Relaxed structures: K2PdClBr3

In K2PdClBr3, every K atom was replaced by Na, In or Cs. Each began in the structure of K2PdClBr3, and the atoms and the lattice relaxed within its symmetry.

K2PdClBr3 (Amm2), relaxed in r2SCAN (our DFT code):
{"group": "Amm2", "cell": {"a": 4.24, "b": 10.13, "c": 10.658}, "sites": [["Br", "2b", 0.5, 0, 0.5219], ["Br", "4e", 0.5, 0.2428, 0.7507], ["Cl", "2b", 0.5, 0, 0.9705], ["K", "4d", 0, 0.2391, 0.0004], ["Pd", "2b", 0.5, 0, 0.7508]]}

K2PdClBr3 (Amm2), relaxed in vdW-DF3-opt1 (Quantum ESPRESSO):
{"group": "Amm2", "cell": {"a": 4.148, "b": 9.884, "c": 10.486}, "sites": [["Br", "2b", 0.5, 0, 0.5187], ["Br", "4e", 0.5, 0.2486, 0.7505], ["Cl", "2b", 0.5, 0, 0.9737], ["K", "4d", 0, 0.2387, 0.0005], ["Pd", "2b", 0.5, 0, 0.7509]]}

K2PdClBr3 (Amm2), relaxed in BLYP (SIESTA):
{"group": "Amm2", "cell": {"a": 4.451, "b": 10.377, "c": 10.985}, "sites": [["Br", "2b", 0.5, 0, 0.5223], ["Br", "4e", 0.5, 0.2445, 0.7506], ["Cl", "2b", 0.5, 0, 0.9707], ["K", "4d", 0, 0.2385, 0], ["Pd", "2b", 0.5, 0, 0.7511]]}

Na2PdClBr3 (Amm2), unstable to distortion according to a learned potential, relaxed in r2SCAN (our DFT code) (doubtful: two programs disagree under PBEsol):
{"group": "Amm2", "cell": {"a": 3.846, "b": 9.31, "c": 10.579}, "sites": [["Br", "2b", 0.5, 0, 0.5219], ["Br", "4e", 0.5, 0.2371, 0.2496], ["Cl", "2b", 0.5, 0, 0.9722], ["Na", "4d", 0, 0.2372, 0.0005], ["Pd", "2b", 0.5, 0, 0.751]]}

Na2PdClBr3 (Amm2), unstable to distortion according to a learned potential, relaxed in LDA (VASP):
{"group": "Amm2", "cell": {"a": 3.722, "b": 8.893, "c": 10.339}, "sites": [["Br", "2b", 0.5, 0, 0.5205], ["Br", "4e", 0.5, 0.2291, 0.2489], ["Cl", "2b", 0.5, 0, 0.973], ["Na", "4d", 0, 0.237, 0.0016], ["Pd", "2b", 0.5, 0, 0.7511]]}

Na2PdClBr3 (Amm2), unstable to distortion according to a learned potential, relaxed in vdW-DF3-opt1 (Quantum ESPRESSO):
{"group": "Amm2", "cell": {"a": 3.802, "b": 9.08, "c": 10.548}, "sites": [["Br", "2b", 0.5, 0, 0.5214], ["Br", "4e", 0.5, 0.2304, 0.249], ["Cl", "2b", 0.5, 0, 0.9721], ["Na", "4d", 0, 0.2369, 0.0014], ["Pd", "2b", 0.5, 0, 0.7508]]}

Na2PdClBr3 (Amm2), unstable to distortion according to a learned potential, relaxed in r2SCAN+SOC (our DFT code):
{"group": "Amm2", "cell": {"a": 3.847, "b": 9.301, "c": 10.589}, "sites": [["Br", "2b", 0.5, 0, 0.522], ["Br", "4e", 0.5, 0.2367, 0.2496], ["Cl", "2b", 0.5, 0, 0.972], ["Na", "4d", 0, 0.2371, 0.0006], ["Pd", "2b", 0.5, 0, 0.751]]}

Na2PdClBr3 (Amm2), unstable to distortion according to a learned potential, relaxed in BLYP (SIESTA):
{"group": "Amm2", "cell": {"a": 4.026, "b": 9.686, "c": 10.799}, "sites": [["Br", "2b", 0.5, 0, 0.5201], ["Br", "4e", 0.5, 0.2397, 0.2498], ["Cl", "2b", 0.5, 0, 0.9746], ["Na", "4d", 0, 0.2354, 0.9999], ["Pd", "2b", 0.5, 0, 0.7513]]}

In2PdClBr3 (Amm2), relaxed in PBEsol (our DFT code):
{"group": "Amm2", "cell": {"a": 4.16, "b": 10.068, "c": 10.401}, "sites": [["Br", "2b", 0.5, 0, 0.5185], ["Br", "4e", 0.5, 0.2414, 0.7512], ["Cl", "2b", 0.5, 0, 0.9726], ["In", "4d", 0, 0.2423, 0.0004], ["Pd", "2b", 0.5, 0, 0.7511]]}

In2PdClBr3 (Amm2), relaxed in LDA (VASP):
{"group": "Amm2", "cell": {"a": 4.041, "b": 9.831, "c": 10.195}, "sites": [["Br", "2b", 0.5, 0, 0.515], ["Br", "4e", 0.5, 0.2459, 0.7512], ["Cl", "2b", 0.5, 0, 0.9755], ["In", "4d", 0, 0.2418, 0.0008], ["Pd", "2b", 0.5, 0, 0.7509]]}

In2PdClBr3 (Amm2), relaxed in vdW-DF3-opt1 (Quantum ESPRESSO):
{"group": "Amm2", "cell": {"a": 4.183, "b": 9.971, "c": 10.441}, "sites": [["Br", "2b", 0.5, 0, 0.5171], ["Br", "4e", 0.5, 0.2463, 0.7509], ["Cl", "2b", 0.5, 0, 0.9735], ["In", "4d", 0, 0.2412, 0.0011], ["Pd", "2b", 0.5, 0, 0.7506]]}

In2PdClBr3 (Amm2), relaxed in r2SCAN+SOC (our DFT code):
{"group": "Amm2", "cell": {"a": 4.269, "b": 10.236, "c": 10.643}, "sites": [["Br", "2b", 0.5, 0, 0.5216], ["Br", "4e", 0.5, 0.2401, 0.7515], ["Cl", "2b", 0.5, 0, 0.9701], ["In", "4d", 0, 0.2415, 0.9997], ["Pd", "2b", 0.5, 0, 0.7512]]}

In2PdClBr3 (Amm2), relaxed in BLYP (SIESTA):
{"group": "Amm2", "cell": {"a": 4.559, "b": 10.583, "c": 11.024}, "sites": [["Br", "2b", 0.5, 0, 0.5231], ["Br", "4e", 0.5, 0.2394, 0.7514], ["Cl", "2b", 0.5, 0, 0.969], ["In", "4d", 0, 0.2409, 0.9997], ["Pd", "2b", 0.5, 0, 0.7513]]}

Cs2PdClBr3 (Amm2), relaxed in r2SCAN (our DFT code):
{"group": "Amm2", "cell": {"a": 4.815, "b": 10.736, "c": 11.21}, "sites": [["Br", "2b", 0.5, 0, 0.532], ["Br", "4e", 0.5, 0.2296, 0.7509], ["Cl", "2b", 0.5, 0, 0.9592], ["Cs", "4d", 0, 0.2399, 0.0009], ["Pd", "2b", 0.5, 0, 0.7505]]}

Cs2PdClBr3 (Amm2), relaxed in LDA (VASP):
{"group": "Amm2", "cell": {"a": 4.684, "b": 10.194, "c": 10.653}, "sites": [["Br", "2b", 0.5, 0, 0.5249], ["Br", "4e", 0.5, 0.2371, 0.751], ["Cl", "2b", 0.5, 0, 0.9657], ["Cs", "4d", 0, 0.2397, 0.0011], ["Pd", "2b", 0.5, 0, 0.7506]]}

Cs2PdClBr3 (Amm2), relaxed in vdW-DF3-opt1 (Quantum ESPRESSO):
{"group": "Amm2", "cell": {"a": 4.744, "b": 10.341, "c": 10.888}, "sites": [["Br", "2b", 0.5, 0, 0.5261], ["Br", "4e", 0.5, 0.2379, 0.7509], ["Cl", "2b", 0.5, 0, 0.9647], ["Cs", "4d", 0, 0.2393, 0.0012], ["Pd", "2b", 0.5, 0, 0.7505]]}

Cs2PdClBr3 (Amm2), relaxed in r2SCAN+SOC (our DFT code):
{"group": "Amm2", "cell": {"a": 4.814, "b": 10.736, "c": 11.21}, "sites": [["Br", "2b", 0.5, 0, 0.5319], ["Br", "4e", 0.5, 0.2297, 0.7509], ["Cl", "2b", 0.5, 0, 0.9593], ["Cs", "4d", 0, 0.2399, 0.0009], ["Pd", "2b", 0.5, 0, 0.7506]]}

Cs2PdClBr3 (Amm2), relaxed in BLYP (SIESTA):
{"group": "Amm2", "cell": {"a": 5.002, "b": 11.031, "c": 11.516}, "sites": [["Br", "2b", 0.5, 0, 0.5316], ["Br", "4e", 0.5, 0.2306, 0.7508], ["Cl", "2b", 0.5, 0, 0.9603], ["Cs", "4d", 0, 0.2395, 0.0004], ["Pd", "2b", 0.5, 0, 0.7509]]}
